Relaxed structures: CdIn2Se4

The amount of Sn in CdIn2Se4 was varied, by putting it in place of one In atom (site 1 of 2) in cells of 28 and 14 atoms. In each cell the atoms and the lattice relaxed.

Sn substituting for In (site 1 of 2) in CdIn2Se4 (Aem2), 12.5% Sn, relaxed in PBEsol (VASP):
28
Lattice="-5.9289 5.9055 0 -2.8974 -8.7911 -5.7703 -2.8974 -8.7911 5.7703" pbc="T T T"
Cd -5.832 -5.836 -5.676
Cd -8.812 -2.898 -5.733
Se -4.173 -7.166 -4.137
Se -7.497 -4.515 -4.135
In -5.771 -8.756 -2.912
In -5.955 -2.912 -2.86
Se -4.203 -10.414 -1.627
Se -7.436 -7.188 -1.648
Se -4.266 -4.498 -1.639
Se -7.515 -1.285 -1.551
In -8.772 -8.778 -0.111
In -2.911 -2.939 -0.081
Sn -5.808 -11.731 0.038
Cd -5.835 -5.867 0.037
In -5.875 0.013 -0.031
Cd -8.815 -2.928 0.095
Se -7.256 -10.029 1.607
Se -10.289 -7.526 1.607
Se -4.545 -7.504 1.633
Se -7.15 -4.249 1.635
Se -4.506 -1.604 1.551
Se -7.244 1.63 1.551
In -8.693 -5.852 2.911
In -2.948 -5.914 2.858
Se -4.453 -10.172 4.132
Se -4.516 -4.256 4.143
Se -7.212 -1.577 4.122
Se -7.132 -7.479 4.22

Sn substituting for In (site 1 of 2) in CdIn2Se4 (Aem2), 25% Sn, relaxed in PBEsol (VASP):
14
Lattice="-3.1303 3.0322 -5.5776 3.1303 -3.0322 -5.5776 -5.9415 -5.7448 0" pbc="T T T"
In -3.065 -5.681 -8.359
In -2.833 -0.105 -8.359
Se -4.552 -4.104 -6.91
Se -1.346 -1.682 -6.91
Cd 0.022 -0.021 -5.307
Sn -2.949 -2.893 -5.181
Se -1.298 -4.786 -4.086
Se -4.601 -1 -4.086
Se -4.126 -7.234 -4.029
Se -1.773 1.448 -4.029
Se -4.436 -4.355 -1.836
Se -1.462 -1.432 -1.836
In -2.949 -2.893 -0.323
Cd 0.022 -0.021 -0.102
